Relaxed structures: Sc2InAl3N6

One point defect at a time was put into Sc2InAl3N6: N vacancy (site 2 of 6); N vacancy (site 5 of 6); Sc vacancy (site 1 of 2). The perfect cell has 24 atoms. Its lattice was held, and the atoms relaxed.

A neutral N vacancy (site 2 of 6) in Sc2InAl3N6 (Amm2), 24-atom cell, relaxed in PBE (VASP):
23
Lattice="-4.398 4.4029 0 4.398 4.4029 0 0 -2.2014 -6.4631" pbc="T T T"
Sc -0.024 2.163 -6.371
Sc 2.182 4.383 -6.436
N -0.022 4.421 -6.308
N 0.014 0.005 -6.212
Al -0.084 4.232 -4.429
Al 0.208 0.018 -4.274
N -0.284 2.251 -4.333
N 0.075 6.762 -4.313
Al -2.277 1.998 -4.205
Al 2.438 2.272 -4.246
N 1.983 4.406 -4.183
N -2.136 4.608 -4.125
N 0.016 0.115 -2.306
N 2.246 2.452 -2.276
N -2.253 2.188 -2.248
In 0.035 2.409 -2.158
Al -2.47 4.183 -2.188
Al 2.483 4.385 -2.218
In -0.05 6.054 -2.166
N -2.209 4.395 -0.242
Sc 2.213 2.226 -0.042
Sc -4.374 4.415 -0.014
N 2.212 4.425 -0.048

A neutral N vacancy (site 5 of 6) in Sc2InAl3N6 (Amm2), 24-atom cell, relaxed in PBE (VASP):
23
Lattice="-4.398 4.4029 0 4.398 4.4029 0 0 -2.2014 -6.4631" pbc="T T T"
Sc -2.167 4.405 -6.402
Sc 2.167 4.405 -6.402
Sc 0 6.567 -6.403
N 0 -0.017 -6.201
N 0 4.426 -6.139
Al 0 0.183 -4.28
Al -2.021 2.153 -4.291
N 0 2.197 -4.317
Al 2.021 2.153 -4.291
Al 0 4.202 -4.257
N -2.245 4.451 -4.163
N 2.245 4.451 -4.163
In 0 6.598 -2.818
N -2.196 2.258 -2.264
N 2.196 2.258 -2.264
N 0 4.414 -2.296
N 0 -0.018 -2.219
Al -2.243 4.347 -2.186
Al 2.243 4.347 -2.186
In 0 2.186 -2.013
Sc 0 4.471 -0.094
N -2.196 4.409 -0.011
N 2.196 4.409 -0.011

A neutral Sc vacancy (site 1 of 2) in Sc2InAl3N6 (Amm2), 24-atom cell, spin-polarized, relaxed in PBE (VASP):
23
Lattice="-4.398 4.4029 0 4.398 4.4029 0 0 -2.2014 -6.4631" pbc="T T T"
Sc 0 2.194 -6.457
Sc -2.199 4.405 -6.383
Sc 2.199 4.405 -6.383
N 0 0.075 -6.281
N 0 4.34 -6.246
Al 0 -0.197 -4.369
Al -2.198 2.18 -4.341
Al 2.198 2.18 -4.341
N 0 2.32 -4.317
Al 0 4.464 -4.281
N 0 6.575 -4.314
N -2.197 4.416 -4.218
N 2.197 4.416 -4.218
N 0 -0.009 -2.44
N -2.204 2.21 -2.286
N 2.204 2.21 -2.286
N 0 4.437 -2.269
Al -2.255 4.405 -2.21
Al 2.255 4.405 -2.21
In 0 2.144 -2.093
In 0 6.672 -2.006
N -2.141 4.403 -0.042
N 2.141 4.403 -0.042
